Relaxed structures: TiCr2

In TiCr2, one Cr atom in 16 was replaced by Mn or Mo. All runs used one cell of 24 atoms, in which the atoms and the lattice relaxed.

TiCr2 (Fd-3m), relaxed in AM05 (VASP):
{"group": "Fd-3m", "origin": 2, "cell": {"a": 6.757}, "sites": [["Cr", "16c", 0, 0, 0], ["Ti", "8b", 0.125, 0.125, 0.625]]}

TiCr2 (Fd-3m), relaxed in TM (VASP):
{"group": "Fd-3m", "origin": 2, "cell": {"a": 6.798}, "sites": [["Cr", "16c", 0, 0, 0], ["Ti", "8b", 0.125, 0.125, 0.625]]}

Mn substituting for Cr in TiCr2 (Fd-3m), 1 in 16, relaxed in r2SCAN (our DFT code):
{"group": "R-3m", "cell": {"a": 9.641, "c": 11.791}, "sites": [["Cr", "9e", 0, 0.5, 0], ["Cr", "18g", 0, 0.2502, 0.5], ["Cr", "18h", 0.0832, 0.1663, 0.166], ["Mn", "3a", 0, 0, 0], ["Ti", "6c", 0, 0, 0.3745], ["Ti", "18h", 0.0005, 0.5002, 0.625]]}

Mn substituting for Cr in TiCr2 (Fd-3m), 1 in 16, relaxed in PBEsol (our DFT code):
{"group": "R-3m", "cell": {"a": 9.578, "c": 11.72}, "sites": [["Cr", "9e", 0, 0.5, 0], ["Cr", "18g", 0, 0.2502, 0.5], ["Cr", "18h", 0.0832, 0.1663, 0.166], ["Mn", "3a", 0, 0, 0], ["Ti", "6c", 0, 0, 0.3745], ["Ti", "18h", 0.0006, 0.5003, 0.625]]}

Mn substituting for Cr in TiCr2 (Fd-3m), 1 in 16, relaxed in AM05 (VASP):
{"group": "R-3m", "cell": {"a": 9.545, "c": 11.687}, "sites": [["Cr", "9e", 0, 0.5, 0], ["Cr", "18g", 0, 0.2502, 0.5], ["Cr", "18h", 0.0832, 0.1663, 0.1662], ["Mn", "3a", 0, 0, 0], ["Ti", "6c", 0, 0, 0.3746], ["Ti", "18h", 0.0006, 0.5003, 0.6251]]}

Mn substituting for Cr in TiCr2 (Fd-3m), 1 in 16, relaxed in r2SCAN+rVV10 (our DFT code):
{"group": "R-3m", "cell": {"a": 9.618, "c": 11.765}, "sites": [["Cr", "9e", 0, 0.5, 0], ["Cr", "18g", 0, 0.2502, 0.5], ["Cr", "18h", 0.0832, 0.1663, 0.166], ["Mn", "3a", 0, 0, 0], ["Ti", "6c", 0, 0, 0.3745], ["Ti", "18h", 0.0005, 0.5003, 0.625]]}

Mn substituting for Cr in TiCr2 (Fd-3m), 1 in 16, relaxed in TM (VASP):
{"group": "R-3m", "cell": {"a": 9.605, "c": 11.758}, "sites": [["Cr", "9e", 0, 0.5, 0], ["Cr", "18g", 0, 0.2502, 0.5], ["Cr", "18h", 0.0832, 0.1665, 0.1663], ["Mn", "3a", 0, 0, 0], ["Ti", "6c", 0, 0, 0.3746], ["Ti", "18h", 0.0006, 0.5003, 0.6251]]}

Mn substituting for Cr in TiCr2 (Fd-3m), 1 in 16, relaxed in HSE06 (our DFT code):
{"group": "R-3m", "cell": {"a": 9.581, "c": 11.7}, "sites": [["Cr", "9e", 0, 0.5, 0], ["Cr", "18g", 0, 0.2502, 0.5], ["Cr", "18h", 0.0832, 0.1664, 0.1659], ["Mn", "3a", 0, 0, 0], ["Ti", "6c", 0, 0, 0.3742], ["Ti", "18h", 0.0002, 0.5001, 0.6249]]}

Mn substituting for Cr in TiCr2 (Fd-3m), 1 in 16, relaxed in HISS (our DFT code):
{"group": "R-3m", "cell": {"a": 9.543, "c": 11.645}, "sites": [["Cr", "9e", 0, 0.5, 0], ["Cr", "18g", 0, 0.2502, 0.5], ["Cr", "18h", 0.0832, 0.1664, 0.1658], ["Mn", "3a", 0, 0, 0], ["Ti", "6c", 0, 0, 0.3741], ["Ti", "18h", 0.0001, 0.5001, 0.6249]]}

Mo substituting for Cr in TiCr2 (Fd-3m), 1 in 16, relaxed in r2SCAN (our DFT code):
{"group": "R-3m", "cell": {"a": 9.687, "c": 11.923}, "sites": [["Cr", "9e", 0, 0.5, 0], ["Cr", "18g", 0, 0.2492, 0.5], ["Cr", "18h", 0.0849, 0.1698, 0.1705], ["Mo", "3a", 0, 0, 0], ["Ti", "6c", 0, 0, 0.3759], ["Ti", "18h", 0.0029, 0.5014, 0.3751]]}

Mo substituting for Cr in TiCr2 (Fd-3m), 1 in 16, relaxed in PBEsol (our DFT code):
{"group": "R-3m", "cell": {"a": 9.623, "c": 11.847}, "sites": [["Cr", "9e", 0, 0.5, 0], ["Cr", "18g", 0, 0.2492, 0.5], ["Cr", "18h", 0.0848, 0.1696, 0.1706], ["Mo", "3a", 0, 0, 0], ["Ti", "6c", 0, 0, 0.3759], ["Ti", "18h", 0.0028, 0.5014, 0.3751]]}

Mo substituting for Cr in TiCr2 (Fd-3m), 1 in 16, relaxed in AM05 (VASP):
{"group": "R-3m", "cell": {"a": 9.592, "c": 11.814}, "sites": [["Cr", "9e", 0, 0.5, 0], ["Cr", "18g", 0, 0.2491, 0.5], ["Cr", "18h", 0.0849, 0.1699, 0.1709], ["Mo", "3a", 0, 0, 0], ["Ti", "6c", 0, 0, 0.3759], ["Ti", "18h", 0.0026, 0.5013, 0.3751]]}

Mo substituting for Cr in TiCr2 (Fd-3m), 1 in 16, relaxed in r2SCAN+rVV10 (our DFT code):
{"group": "R-3m", "cell": {"a": 9.664, "c": 11.895}, "sites": [["Cr", "9e", 0, 0.5, 0], ["Cr", "18g", 0, 0.2492, 0.5], ["Cr", "18h", 0.0849, 0.1698, 0.1705], ["Mo", "3a", 0, 0, 0], ["Ti", "6c", 0, 0, 0.3759], ["Ti", "18h", 0.0029, 0.5014, 0.3751]]}

Mo substituting for Cr in TiCr2 (Fd-3m), 1 in 16, relaxed in TM (VASP):
{"group": "R-3m", "cell": {"a": 9.65, "c": 11.889}, "sites": [["Cr", "9e", 0, 0.5, 0], ["Cr", "18g", 0, 0.2492, 0.5], ["Cr", "18h", 0.085, 0.17, 0.1709], ["Mo", "3a", 0, 0, 0], ["Ti", "6c", 0, 0, 0.376], ["Ti", "18h", 0.0026, 0.5013, 0.3751]]}

Mo substituting for Cr in TiCr2 (Fd-3m), 1 in 16, relaxed in HSE06 (our DFT code):
{"group": "R-3m", "cell": {"a": 9.621, "c": 11.856}, "sites": [["Cr", "9e", 0, 0.5, 0], ["Cr", "18g", 0, 0.2492, 0.5], ["Cr", "18h", 0.0853, 0.1705, 0.1708], ["Mo", "3a", 0, 0, 0], ["Ti", "6c", 0, 0, 0.376], ["Ti", "18h", 0.0027, 0.5014, 0.3751]]}

Mo substituting for Cr in TiCr2 (Fd-3m), 1 in 16, relaxed in HISS (our DFT code):
{"group": "R-3m", "cell": {"a": 9.578, "c": 11.822}, "sites": [["Cr", "9e", 0, 0.5, 0], ["Cr", "18g", 0, 0.2492, 0.5], ["Cr", "18h", 0.0857, 0.1713, 0.171], ["Mo", "3a", 0, 0, 0], ["Ti", "6c", 0, 0, 0.3761], ["Ti", "18h", 0.0027, 0.5013, 0.3751]]}
